Relaxed structures: ZrTi2AgN

The amount of Hf in ZrTi2AgN was varied, by putting it in place of one Zr atom in cells of 40 and 20 atoms. In each cell the atoms and the lattice relaxed.

ZrTi2AgN (P4/mmm), relaxed in PBEsol:
{"group": "P4/mmm", "cell": {"a": 4.119, "c": 4.419}, "sites": [["Ag", "1c", 0.5, 0.5, 0], ["N", "1b", 0, 0, 0.5], ["Ti", "2e", 0, 0.5, 0.5], ["Zr", "1a", 0, 0, 0]]}

ZrTi2AgN (P4/mmm), relaxed in r2SCAN+SOC:
{"group": "P4/mmm", "cell": {"a": 4.153, "c": 4.45}, "sites": [["Ag", "1c", 0.5, 0.5, 0], ["N", "1b", 0, 0, 0.5], ["Ti", "2e", 0, 0.5, 0.5], ["Zr", "1a", 0, 0, 0]]}

ZrTi2AgN (P4/mmm), relaxed in HSE06:
{"group": "P4/mmm", "cell": {"a": 4.145, "c": 4.424}, "sites": [["Ag", "1c", 0.5, 0.5, 0], ["N", "1b", 0, 0, 0.5], ["Ti", "2e", 0, 0.5, 0.5], ["Zr", "1a", 0, 0, 0]]}

Hf substituting for Zr in ZrTi2AgN (P4/mmm), 12.5% Hf, relaxed in r2SCAN:
{"group": "I4/mmm", "cell": {"a": 11.743, "c": 8.889}, "sites": [["Ag", "8i", 0, 0.2485, 0], ["Ag", "8j", 0, 0.2499, 0.5], ["Hf", "2a", 0, 0, 0], ["N", "4d", 0, 0.5, 0.25], ["N", "4e", 0, 0, 0.2474], ["N", "8f", 0.25, 0.25, 0.25], ["Ti", "16k", 0.125, 0.375, 0.25], ["Ti", "16m", 0.125, 0.125, 0.2497], ["Zr", "2b", 0, 0, 0.5], ["Zr", "4c", 0, 0.5, 0], ["Zr", "8h", 0.2499, 0.2499, 0.5]]}

Hf substituting for Zr in ZrTi2AgN (P4/mmm), 12.5% Hf, relaxed in PBEsol:
{"group": "I4/mmm", "cell": {"a": 11.651, "c": 8.824}, "sites": [["Ag", "8i", 0, 0.2486, 0], ["Ag", "8j", 0, 0.2499, 0.5], ["Hf", "2a", 0, 0, 0], ["N", "4d", 0, 0.5, 0.25], ["N", "4e", 0, 0, 0.2479], ["N", "8f", 0.25, 0.25, 0.25], ["Ti", "16k", 0.125, 0.375, 0.25], ["Ti", "16m", 0.125, 0.125, 0.2497], ["Zr", "2b", 0, 0, 0.5], ["Zr", "4c", 0, 0.5, 0], ["Zr", "8h", 0.2499, 0.2499, 0.5]]}

Hf substituting for Zr in ZrTi2AgN (P4/mmm), 12.5% Hf, relaxed in r2SCAN+SOC:
{"group": "I4/mmm", "cell": {"a": 11.744, "c": 8.884}, "sites": [["Ag", "8i", 0, 0.2484, 0], ["Ag", "8j", 0, 0.2499, 0.5], ["Hf", "2a", 0, 0, 0], ["N", "4d", 0, 0.5, 0.25], ["N", "4e", 0, 0, 0.2473], ["N", "8f", 0.25, 0.25, 0.25], ["Ti", "16k", 0.125, 0.375, 0.25], ["Ti", "16m", 0.125, 0.125, 0.2496], ["Zr", "2b", 0, 0, 0.5], ["Zr", "4c", 0, 0.5, 0], ["Zr", "8h", 0.2499, 0.2499, 0.5]]}

Hf substituting for Zr in ZrTi2AgN (P4/mmm), 12.5% Hf, relaxed in HSE06:
{"group": "I4/mmm", "cell": {"a": 11.724, "c": 8.839}, "sites": [["Ag", "8i", 0, 0.2488, 0], ["Ag", "8j", 0, 0.2499, 0.5], ["Hf", "2a", 0, 0, 0], ["N", "4d", 0, 0.5, 0.25], ["N", "4e", 0, 0, 0.248], ["N", "8f", 0.25, 0.25, 0.25], ["Ti", "16k", 0.125, 0.375, 0.25], ["Ti", "16m", 0.1251, 0.1251, 0.25], ["Zr", "2b", 0, 0, 0.5], ["Zr", "4c", 0, 0.5, 0], ["Zr", "8h", 0.25, 0.25, 0.5]]}

Hf substituting for Zr in ZrTi2AgN (P4/mmm), 25% Hf, relaxed in r2SCAN:
{"group": "I4/mmm", "cell": {"a": 8.307, "c": 8.866}, "sites": [["Ag", "8h", 0.2485, 0.2485, 0], ["Hf", "2a", 0, 0, 0], ["N", "4d", 0, 0.5, 0.25], ["N", "4e", 0, 0, 0.2473], ["Ti", "16n", 0, 0.25, 0.2499], ["Zr", "2b", 0, 0, 0.5], ["Zr", "4c", 0, 0.5, 0]]}

Hf substituting for Zr in ZrTi2AgN (P4/mmm), 25% Hf, relaxed in PBEsol:
{"group": "I4/mmm", "cell": {"a": 8.241, "c": 8.804}, "sites": [["Ag", "8h", 0.2486, 0.2486, 0], ["Hf", "2a", 0, 0, 0], ["N", "4d", 0, 0.5, 0.25], ["N", "4e", 0, 0, 0.2478], ["Ti", "16n", 0, 0.25, 0.25], ["Zr", "2b", 0, 0, 0.5], ["Zr", "4c", 0, 0.5, 0]]}

Hf substituting for Zr in ZrTi2AgN (P4/mmm), 25% Hf, relaxed in r2SCAN+SOC:
{"group": "I4/mmm", "cell": {"a": 8.305, "c": 8.863}, "sites": [["Ag", "8h", 0.2485, 0.2485, 0], ["Hf", "2a", 0, 0, 0], ["N", "4d", 0, 0.5, 0.25], ["N", "4e", 0, 0, 0.2472], ["Ti", "16n", 0, 0.25, 0.2498], ["Zr", "2b", 0, 0, 0.5], ["Zr", "4c", 0, 0.5, 0]]}

Hf substituting for Zr in ZrTi2AgN (P4/mmm), 25% Hf, relaxed in HSE06:
{"group": "I4/mmm", "cell": {"a": 8.29, "c": 8.825}, "sites": [["Ag", "8h", 0.2487, 0.2487, 0], ["Hf", "2a", 0, 0, 0], ["N", "4d", 0, 0.5, 0.25], ["N", "4e", 0, 0, 0.2479], ["Ti", "16n", 0, 0.25, 0.2502], ["Zr", "2b", 0, 0, 0.5], ["Zr", "4c", 0, 0.5, 0]]}
